Relaxed structures: IrO2

In IrO2, one Ir atom in 8 was replaced by V, Mn or Nb. All runs used one cell of 24 atoms, in which the atoms and the lattice relaxed.

V substituting for Ir in IrO2 (P42/mnm), 1 in 8, spin-polarized, relaxed in r2SCAN:
{"group": "Immm", "cell": {"a": 6.339, "b": 6.352, "c": 12.549}, "sites": [["Ir", "2c", 0, 0, 0.5], ["Ir", "4i", 0, 0, 0.2482], ["Ir", "4j", 0, 0.5, 0.1251], ["Ir", "4j", 0, 0.5, 0.3757], ["O", "4e", 0.1961, 0.5, 0.5], ["O", "4f", 0.192, 0.5, 0], ["O", "8l", 0, 0.1902, 0.1218], ["O", "8l", 0, 0.1928, 0.375], ["O", "8m", 0.1922, 0.5, 0.2503], ["V", "2a", 0, 0, 0]]}

V substituting for Ir in IrO2 (P42/mnm), 1 in 8, spin-polarized, relaxed in PBEsol (doubtful):
{"group": "Immm", "cell": {"a": 6.324, "b": 6.331, "c": 12.493}, "sites": [["Ir", "2c", 0, 0, 0.5], ["Ir", "4i", 0, 0, 0.2479], ["Ir", "4j", 0, 0.5, 0.125], ["Ir", "4j", 0, 0.5, 0.3757], ["O", "4e", 0.1958, 0.5, 0.5], ["O", "4f", 0.1921, 0.5, 0], ["O", "8l", 0, 0.1897, 0.1202], ["O", "8l", 0, 0.1923, 0.3749], ["O", "8m", 0.1922, 0.5, 0.2504], ["V", "2a", 0, 0, 0]]}

V substituting for Ir in IrO2 (P42/mnm), 1 in 8, spin-polarized, relaxed in r2SCAN+rVV10:
{"group": "Immm", "cell": {"a": 6.318, "b": 6.331, "c": 12.541}, "sites": [["Ir", "2c", 0, 0, 0.5], ["Ir", "4i", 0, 0, 0.2482], ["Ir", "4j", 0, 0.5, 0.1252], ["Ir", "4j", 0, 0.5, 0.3757], ["O", "4e", 0.1962, 0.5, 0.5], ["O", "4f", 0.1918, 0.5, 0], ["O", "8l", 0, 0.1901, 0.1218], ["O", "8l", 0, 0.1926, 0.375], ["O", "8m", 0.1921, 0.5, 0.2503], ["V", "2a", 0, 0, 0]]}

Mn substituting for Ir in IrO2 (P42/mnm), 1 in 8, spin-polarized, relaxed in r2SCAN:
{"group": "Immm", "cell": {"a": 6.337, "b": 6.337, "c": 12.497}, "sites": [["Ir", "2c", 0, 0, 0.5], ["Ir", "4i", 0, 0, 0.2472], ["Ir", "4j", 0, 0.5, 0.1247], ["Ir", "4j", 0, 0.5, 0.3759], ["Mn", "2a", 0, 0, 0], ["O", "4g", 0, 0.3032, 0], ["O", "4h", 0, 0.3071, 0.5], ["O", "8l", 0, 0.3074, 0.2498], ["O", "8m", 0.1896, 0, 0.1199], ["O", "8m", 0.1922, 0, 0.3744]]}

Mn substituting for Ir in IrO2 (P42/mnm), 1 in 8, spin-polarized, relaxed in PBEsol:
{"group": "Immm", "cell": {"a": 6.308, "b": 6.315, "c": 12.466}, "sites": [["Ir", "2c", 0, 0, 0.5], ["Ir", "4i", 0, 0, 0.247], ["Ir", "4j", 0, 0.5, 0.1244], ["Ir", "4j", 0, 0.5, 0.3758], ["Mn", "2a", 0, 0, 0], ["O", "4g", 0, 0.3036, 0], ["O", "4h", 0, 0.3074, 0.5], ["O", "8l", 0, 0.3077, 0.2496], ["O", "8m", 0.1894, 0, 0.1199], ["O", "8m", 0.1918, 0, 0.3743]]}

Mn substituting for Ir in IrO2 (P42/mnm), 1 in 8, spin-polarized, relaxed in r2SCAN+rVV10:
{"group": "Immm", "cell": {"a": 6.316, "b": 6.317, "c": 12.488}, "sites": [["Ir", "2c", 0, 0, 0.5], ["Ir", "4i", 0, 0, 0.2472], ["Ir", "4j", 0, 0.5, 0.124], ["Ir", "4j", 0, 0.5, 0.3753], ["Mn", "2a", 0, 0, 0], ["O", "4e", 0.197, 0.5, 0.5], ["O", "4f", 0.1928, 0.5, 0], ["O", "8l", 0, 0.1895, 0.1198], ["O", "8l", 0, 0.192, 0.3744], ["O", "8m", 0.1925, 0.5, 0.2502]]}

Nb substituting for Ir in IrO2 (P42/mnm), 1 in 8, relaxed in r2SCAN:
{"group": "Immm", "cell": {"a": 6.392, "b": 6.437, "c": 12.598}, "sites": [["Ir", "2c", 0, 0, 0.5], ["Ir", "4i", 0, 0, 0.2509], ["Ir", "4j", 0, 0.5, 0.1254], ["Ir", "4j", 0, 0.5, 0.3739], ["Nb", "2a", 0, 0, 0], ["O", "4e", 0.1901, 0.5, 0.5], ["O", "4f", 0.1925, 0.5, 0], ["O", "8l", 0, 0.193, 0.3757], ["O", "8l", 0, 0.1936, 0.1224], ["O", "8m", 0.1926, 0.5, 0.2493]]}

Nb substituting for Ir in IrO2 (P42/mnm), 1 in 8, relaxed in PBEsol:
{"group": "Immm", "cell": {"a": 6.374, "b": 6.416, "c": 12.552}, "sites": [["Ir", "2c", 0, 0, 0.5], ["Ir", "4i", 0, 0, 0.2505], ["Ir", "4j", 0, 0.5, 0.1256], ["Ir", "4j", 0, 0.5, 0.3741], ["Nb", "2a", 0, 0, 0], ["O", "4e", 0.1894, 0.5, 0.5], ["O", "4f", 0.1922, 0.5, 0], ["O", "8l", 0, 0.1929, 0.3756], ["O", "8l", 0, 0.1945, 0.1226], ["O", "8m", 0.1925, 0.5, 0.2494]]}

Nb substituting for Ir in IrO2 (P42/mnm), 1 in 8, relaxed in r2SCAN+rVV10:
{"group": "Immm", "cell": {"a": 6.371, "b": 6.415, "c": 12.592}, "sites": [["Ir", "2c", 0, 0, 0.5], ["Ir", "4i", 0, 0, 0.2509], ["Ir", "4j", 0, 0.5, 0.1254], ["Ir", "4j", 0, 0.5, 0.3739], ["Nb", "2a", 0, 0, 0], ["O", "4e", 0.1899, 0.5, 0.5], ["O", "4f", 0.1923, 0.5, 0], ["O", "8l", 0, 0.1929, 0.3757], ["O", "8l", 0, 0.1935, 0.1226], ["O", "8m", 0.1925, 0.5, 0.2492]]}
